Relaxed structures: Nb4Ni4SiGe3

A uniaxial stress strained Nb4Ni4SiGe3 along [110]. Positive strain is tensile. Indices refer to the conventional cell of the ordered crystal (I4mm). On the tetragonal axes of the simpler crystal in which Ge and Si aren't told apart, [110] is of the type <100>. The atoms and the rest of the lattice relaxed, so that the only stress is the imposed one.

Nb4Ni4SiGe3 (I4mm), relaxed in r2SCAN+SOC:
{"group": "I4mm", "cell": {"a": 5.097, "c": 12.988}, "sites": [["Ge", "2a", 0, 0, 0.1327], ["Ge", "4b", 0, 0.5, 0.3665], ["Nb", "2a", 0, 0, 0.4335], ["Nb", "2a", 0, 0, 0.9275], ["Nb", "4b", 0, 0.5, 0.0724], ["Ni", "8c", 0.2474, 0.2474, 0.748], ["Si", "2a", 0, 0, 0.6364]]}

Nb4Ni4SiGe3 (I4mm), relaxed in HSE06:
{"group": "I4mm", "cell": {"a": 5.078, "c": 12.975}, "sites": [["Ge", "2a", 0, 0, 0.1328], ["Ge", "4b", 0, 0.5, 0.366], ["Nb", "2a", 0, 0, 0.4349], ["Nb", "2a", 0, 0, 0.9278], ["Nb", "4b", 0, 0.5, 0.0717], ["Ni", "8c", 0.2475, 0.2475, 0.748], ["Si", "2a", 0, 0, 0.6373]]}

Nb4Ni4SiGe3 (I4mm), -0.75% uniaxial strain along [110], relaxed in r2SCAN:
{"group": "Fmm2", "cell": {"a": 7.154, "b": 7.231, "c": 13.014}, "sites": [["Ge", "4a", 0, 0, 0.8671], ["Ge", "8b", 0.25, 0.25, 0.1337], ["Nb", "4a", 0, 0, 0.072], ["Nb", "4a", 0, 0, 0.5661], ["Nb", "8b", 0.25, 0.25, 0.4279], ["Ni", "8c", 0, 0.2474, 0.2526], ["Ni", "8d", 0.2475, 0, 0.2514], ["Si", "4a", 0, 0, 0.3635]]}

Nb4Ni4SiGe3 (I4mm), -0.75% uniaxial strain along [110], relaxed in PBEsol:
{"group": "Fmm2", "cell": {"a": 7.122, "b": 7.2, "c": 12.943}, "sites": [["Ge", "4a", 0, 0, 0.868], ["Ge", "8b", 0.25, 0.25, 0.1329], ["Nb", "4a", 0, 0, 0.0724], ["Nb", "4a", 0, 0, 0.5668], ["Nb", "8b", 0.25, 0.25, 0.4277], ["Ni", "8c", 0, 0.2477, 0.2525], ["Ni", "8d", 0.2478, 0, 0.2513], ["Si", "4a", 0, 0, 0.3642]]}

Nb4Ni4SiGe3 (I4mm), -0.75% uniaxial strain along [110], relaxed in r2SCAN+SOC:
{"group": "Fmm2", "cell": {"a": 7.154, "b": 7.231, "c": 13.014}, "sites": [["Ge", "4a", 0, 0, 0.8672], ["Ge", "8b", 0.25, 0.25, 0.1336], ["Nb", "4a", 0, 0, 0.0721], ["Nb", "4a", 0, 0, 0.5661], ["Nb", "8b", 0.25, 0.25, 0.4279], ["Ni", "8c", 0, 0.2474, 0.2526], ["Ni", "8d", 0.2475, 0, 0.2514], ["Si", "4a", 0, 0, 0.3636]]}

Nb4Ni4SiGe3 (I4mm), -0.75% uniaxial strain along [110], relaxed in HSE06:
{"group": "Fmm2", "cell": {"a": 7.127, "b": 7.204, "c": 13.005}, "sites": [["Ge", "4a", 0, 0, 0.867], ["Ge", "8b", 0.25, 0.25, 0.1341], ["Nb", "4a", 0, 0, 0.0716], ["Nb", "4a", 0, 0, 0.5648], ["Nb", "8b", 0.25, 0.25, 0.4288], ["Ni", "8c", 0, 0.2475, 0.2527], ["Ni", "8d", 0.2475, 0, 0.2514], ["Si", "4a", 0, 0, 0.3627]]}

Nb4Ni4SiGe3 (I4mm), +0.75% uniaxial strain along [110], relaxed in r2SCAN:
{"group": "Fmm2", "cell": {"a": 7.186, "b": 7.262, "c": 12.962}, "sites": [["Ge", "4a", 0, 0, 0.6327], ["Ge", "8b", 0.25, 0.25, 0.3665], ["Nb", "4a", 0, 0, 0.4271], ["Nb", "4a", 0, 0, 0.9332], ["Nb", "8b", 0.25, 0.25, 0.0728], ["Ni", "8c", 0, 0.2473, 0.2475], ["Ni", "8d", 0.2474, 0, 0.2486], ["Si", "4a", 0, 0, 0.1364]]}

Nb4Ni4SiGe3 (I4mm), +0.75% uniaxial strain along [110], relaxed in PBEsol:
{"group": "Fmm2", "cell": {"a": 7.152, "b": 7.229, "c": 12.894}, "sites": [["Ge", "4a", 0, 0, 0.6319], ["Ge", "8b", 0.25, 0.25, 0.3672], ["Nb", "4a", 0, 0, 0.4268], ["Nb", "4a", 0, 0, 0.9325], ["Nb", "8b", 0.25, 0.25, 0.073], ["Ni", "8c", 0, 0.2476, 0.2476], ["Ni", "8d", 0.2477, 0, 0.2487], ["Si", "4a", 0, 0, 0.1357]]}

Nb4Ni4SiGe3 (I4mm), +0.75% uniaxial strain along [110], relaxed in r2SCAN+SOC:
{"group": "Fmm2", "cell": {"a": 7.185, "b": 7.262, "c": 12.962}, "sites": [["Ge", "4a", 0, 0, 0.6327], ["Ge", "8b", 0.25, 0.25, 0.3665], ["Nb", "4a", 0, 0, 0.4271], ["Nb", "4a", 0, 0, 0.9332], ["Nb", "8b", 0.25, 0.25, 0.0728], ["Ni", "8c", 0, 0.2473, 0.2475], ["Ni", "8d", 0.2474, 0, 0.2486], ["Si", "4a", 0, 0, 0.1364]]}

Nb4Ni4SiGe3 (I4mm), +0.75% uniaxial strain along [110], relaxed in HSE06:
{"group": "Fmm2", "cell": {"a": 7.16, "b": 7.235, "c": 12.946}, "sites": [["Ge", "4a", 0, 0, 0.6327], ["Ge", "8b", 0.25, 0.25, 0.3661], ["Nb", "4a", 0, 0, 0.4272], ["Nb", "4a", 0, 0, 0.9345], ["Nb", "8b", 0.25, 0.25, 0.0721], ["Ni", "8c", 0, 0.2474, 0.2474], ["Ni", "8d", 0.2475, 0, 0.2486], ["Si", "4a", 0, 0, 0.1373]]}

Nb4Ni4SiGe3 (I4mm), +1.5% uniaxial strain along [110], relaxed in r2SCAN:
{"group": "Fmm2", "cell": {"a": 7.164, "b": 7.316, "c": 12.936}, "sites": [["Ge", "4a", 0, 0, 0.6326], ["Ge", "8b", 0.25, 0.25, 0.3665], ["Nb", "4a", 0, 0, 0.4267], ["Nb", "4a", 0, 0, 0.9328], ["Nb", "8b", 0.25, 0.25, 0.0731], ["Ni", "8c", 0, 0.2472, 0.247], ["Ni", "8d", 0.2474, 0, 0.2491], ["Si", "4a", 0, 0, 0.1364]]}

Nb4Ni4SiGe3 (I4mm), +1.5% uniaxial strain along [110], relaxed in PBEsol:
{"group": "Fmm2", "cell": {"a": 7.129, "b": 7.283, "c": 12.869}, "sites": [["Ge", "4a", 0, 0, 0.6318], ["Ge", "8b", 0.25, 0.25, 0.3673], ["Nb", "4a", 0, 0, 0.4265], ["Nb", "4a", 0, 0, 0.9322], ["Nb", "8b", 0.25, 0.25, 0.0733], ["Ni", "8c", 0, 0.2475, 0.2471], ["Ni", "8d", 0.2477, 0, 0.2493], ["Si", "4a", 0, 0, 0.1356]]}

Nb4Ni4SiGe3 (I4mm), +1.5% uniaxial strain along [110], relaxed in r2SCAN+SOC:
{"group": "Fmm2", "cell": {"a": 7.163, "b": 7.316, "c": 12.937}, "sites": [["Ge", "4a", 0, 0, 0.6326], ["Ge", "8b", 0.25, 0.25, 0.3666], ["Nb", "4a", 0, 0, 0.4267], ["Nb", "4a", 0, 0, 0.9329], ["Nb", "8b", 0.25, 0.25, 0.0731], ["Ni", "8c", 0, 0.2473, 0.247], ["Ni", "8d", 0.2474, 0, 0.2491], ["Si", "4a", 0, 0, 0.1363]]}

Nb4Ni4SiGe3 (I4mm), +1.5% uniaxial strain along [110], relaxed in HSE06:
{"group": "Fmm2", "cell": {"a": 7.14, "b": 7.289, "c": 12.915}, "sites": [["Ge", "4a", 0, 0, 0.6326], ["Ge", "8b", 0.25, 0.25, 0.3662], ["Nb", "4a", 0, 0, 0.4266], ["Nb", "4a", 0, 0, 0.9341], ["Nb", "8b", 0.25, 0.25, 0.0726], ["Ni", "8c", 0, 0.2473, 0.2469], ["Ni", "8d", 0.2475, 0, 0.2491], ["Si", "4a", 0, 0, 0.1372]]}

Nb4Ni4SiGe3 (I4mm), +1.5% uniaxial strain along [110], other dimensions held, relaxed in r2SCAN:
{"group": "Fmm2", "cell": {"a": 7.208, "b": 7.316, "c": 12.989}, "sites": [["Ge", "4a", 0, 0, 0.6328], ["Ge", "8b", 0.25, 0.25, 0.3664], ["Nb", "4a", 0, 0, 0.4268], ["Nb", "4a", 0, 0, 0.933], ["Nb", "8b", 0.25, 0.25, 0.073], ["Ni", "8c", 0, 0.2472, 0.2472], ["Ni", "8d", 0.2473, 0, 0.2487], ["Si", "4a", 0, 0, 0.1365]]}

Nb4Ni4SiGe3 (I4mm), +1.5% uniaxial strain along [110], other dimensions held, relaxed in PBEsol:
{"group": "Fmm2", "cell": {"a": 7.176, "b": 7.283, "c": 12.918}, "sites": [["Ge", "4a", 0, 0, 0.632], ["Ge", "8b", 0.25, 0.25, 0.3672], ["Nb", "4a", 0, 0, 0.4265], ["Nb", "4a", 0, 0, 0.9323], ["Nb", "8b", 0.25, 0.25, 0.0733], ["Ni", "8c", 0, 0.2475, 0.2474], ["Ni", "8d", 0.2477, 0, 0.2489], ["Si", "4a", 0, 0, 0.1358]]}

Nb4Ni4SiGe3 (I4mm), +1.5% uniaxial strain along [110], other dimensions held, relaxed in r2SCAN+SOC:
{"group": "Fmm2", "cell": {"a": 7.208, "b": 7.316, "c": 12.988}, "sites": [["Ge", "4a", 0, 0, 0.6327], ["Ge", "8b", 0.25, 0.25, 0.3665], ["Nb", "4a", 0, 0, 0.4268], ["Nb", "4a", 0, 0, 0.9331], ["Nb", "8b", 0.25, 0.25, 0.073], ["Ni", "8c", 0, 0.2472, 0.2473], ["Ni", "8d", 0.2473, 0, 0.2487], ["Si", "4a", 0, 0, 0.1365]]}

Nb4Ni4SiGe3 (I4mm), +1.5% uniaxial strain along [110], other dimensions held, relaxed in HSE06:
{"group": "Fmm2", "cell": {"a": 7.181, "b": 7.289, "c": 12.976}, "sites": [["Ge", "4a", 0, 0, 0.6327], ["Ge", "8b", 0.25, 0.25, 0.366], ["Nb", "4a", 0, 0, 0.4268], ["Nb", "4a", 0, 0, 0.9344], ["Nb", "8b", 0.25, 0.25, 0.0724], ["Ni", "8c", 0, 0.2472, 0.2471], ["Ni", "8d", 0.2474, 0, 0.2488], ["Si", "4a", 0, 0, 0.1374]]}
